Relaxed structures: AgIn2

The outermost plane of In on both faces of a (101) film of AgIn2 was replaced by Mg, Au or Bi. The film has 12 atoms in its cell. They relaxed, at the in-plane lattice that an earlier step gave it.

A (101) film of AgIn2, about 9 Å thick, relaxed in PBE (VASP):
12
Lattice="5.7103 0 0 -1.4816 5.5147 0 0 0 20.5363" pbc="T T F"
In 0.362 2.285 6.518
Ag -0.716 5 7.034
In 3.622 0.2 7.432
In 3.562 2.994 8.712
Ag 0.714 3.774 9.19
In 0.689 0.839 9.634
In 3.755 0.132 10.902
Ag 2.249 2.711 11.346
In -0.599 3.491 11.824
In 0.823 0.77 13.105
Ag 3.68 1.485 13.502
In 2.602 4.2 14.019

A (101) film of AgIn2, about 9 Å thick, with Mg for the outermost In, relaxed in PBE (VASP):
12
Lattice="5.7103 0 0 -1.4816 5.5147 0 0 0 20.5053" pbc="T T F"
Mg 0.408 2.181 6.94
Ag -0.758 4.975 7.079
In 3.552 0.146 7.234
In 3.499 2.943 8.609
Ag 0.689 3.759 9.194
In 0.715 0.779 9.774
In 3.729 0.191 10.731
Ag 2.275 2.726 11.311
In -0.536 3.542 11.896
In 0.893 0.824 13.271
Ag 3.721 1.51 13.426
Mg 2.555 4.304 13.565

A (101) film of AgIn2, about 9 Å thick, with Au for the outermost In, relaxed in PBE (VASP):
12
Lattice="5.7103 0 0 -1.4816 5.5147 0 0 0 20.5053" pbc="T T F"
In 2.588 0.084 6.963
In 1.481 2.76 7.498
Ag 4.006 4.619 8.021
Au 4.516 1.821 8.163
Ag 0.064 3.615 10.147
In 0.822 0.904 10.173
In 3.623 0.066 10.332
Ag 2.9 2.87 10.358
Au 4.157 4.664 12.342
Ag 4.668 1.866 12.484
In 1.482 3.725 13.007
In 1.856 0.886 13.543
